Relaxed structures: InSe

Biaxial strain was applied to a sheet of InSe in its plane. Positive strain is tensile. Only the atoms relaxed in the strained cells.

A sheet of InSe, +2% biaxial strain in its plane, relaxed in PBE (VASP):
4
Lattice="4.1661 0 0 -2.0831 3.608 0 0 0 18.3518" pbc="T T F"
Se 0 2.405 6.529
In 0 0 7.761
In 0 0 10.592
Se 0 2.405 11.824

A sheet of InSe, +3% biaxial strain in its plane, relaxed in PBE (VASP):
4
Lattice="4.2069 0 0 -2.1035 3.6433 0 0 0 18.3518" pbc="T T F"
Se 0 2.429 6.55
In 0 0 7.759
In 0 0 10.594
Se 0 2.429 11.803
